Relaxed structures: NbSiC2

In NbSiC2, every Si atom was replaced by V, Sn or Ta. Each began in the structure of NbSiC2, and the atoms and the lattice relaxed within its symmetry.

NbTaC2 (R3m), relaxed in PBEsol (VASP):
{"group": "R3m", "cell": {"a": 3.391, "c": 16.624}, "sites": [["C", "3a", 0, 0, 0.0002], ["C", "3a", 0, 0, 0.4997], ["Nb", "3a", 0, 0, 0.8748], ["Ta", "3a", 0, 0, 0.3752]]}

NbVC2 (R3m), held on the lattice of NbSiC2, relaxed in PBEsol (VASP):
{"group": "R3m", "cell": {"a": 3.185, "c": 16.585}, "sites": [["C", "3a", 0, 0, 0.5093], ["C", "3a", 0, 0, 0.9939], ["Nb", "3a", 0, 0, 0.1207], ["V", "3a", 0, 0, 0.6261]]}
